Relaxed structures: Zr2BiO2

In Zr2BiO2, a fraction x of the Bi atoms was replaced by Sb. Every composition used one cell of 15 atoms with 3 of these sites, and the atoms and the lattice relaxed.

Zr2BiO2 (started in I4/mmm), relaxed in PBEsol (GPAW) (doubtful: it relaxed to a cell whose proportions differ from the given one's by over 8%):
{"group": "Fmmm", "cell": {"a": 5.271, "b": 5.272, "c": 11.409}, "sites": [["Bi", "4a", 0, 0, 0], ["O", "8f", 0.25, 0.25, 0.25], ["Zr", "8i", 0, 0, 0.3474]]}

Zr6Bi2SbO6 (Fmmm), relaxed in PBEsol (GPAW) (doubtful: it relaxed to a cell whose proportions differ from the given one's by over 8%):
{"group": "Fmmm", "cell": {"a": 5.249, "b": 11.378, "c": 15.748}, "sites": [["Bi", "8i", 0, 0, 0.3333], ["O", "8f", 0.25, 0.25, 0.25], ["O", "16j", 0.25, 0.25, 0.083], ["Sb", "4a", 0, 0, 0], ["Zr", "8h", 0, 0.1507, 0.5], ["Zr", "16m", 0, 0.1521, 0.1658]]}

Zr6BiSb2O6 (Fmmm), relaxed in PBEsol (GPAW) (doubtful: it relaxed to a cell whose proportions differ from the given one's by over 8%):
{"group": "Fmmm", "cell": {"a": 5.228, "b": 11.344, "c": 15.686}, "sites": [["Bi", "4a", 0, 0, 0], ["O", "8f", 0.25, 0.25, 0.25], ["O", "16j", 0.25, 0.25, 0.0837], ["Sb", "8i", 0, 0, 0.3333], ["Zr", "8h", 0, 0.1517, 0.5], ["Zr", "16m", 0, 0.1502, 0.1675]]}

Zr2SbO2 (Fmmm), relaxed in r2SCAN (VASP):
{"group": "Fmmm", "cell": {"a": 5.261, "b": 5.263, "c": 11.424}, "sites": [["O", "8f", 0.25, 0.25, 0.25], ["Sb", "4a", 0, 0, 0], ["Zr", "8i", 0, 0, 0.3501]]}

Zr2SbO2 (started in Fmmm), relaxed in PBEsol (GPAW) (doubtful: it relaxed to a cell whose proportions differ from the given one's by over 8%):
{"group": "I4/mmm", "cell": {"a": 3.682, "c": 11.31}, "sites": [["O", "4d", 0, 0.5, 0.25], ["Sb", "2a", 0, 0, 0], ["Zr", "4e", 0, 0, 0.3501]]}
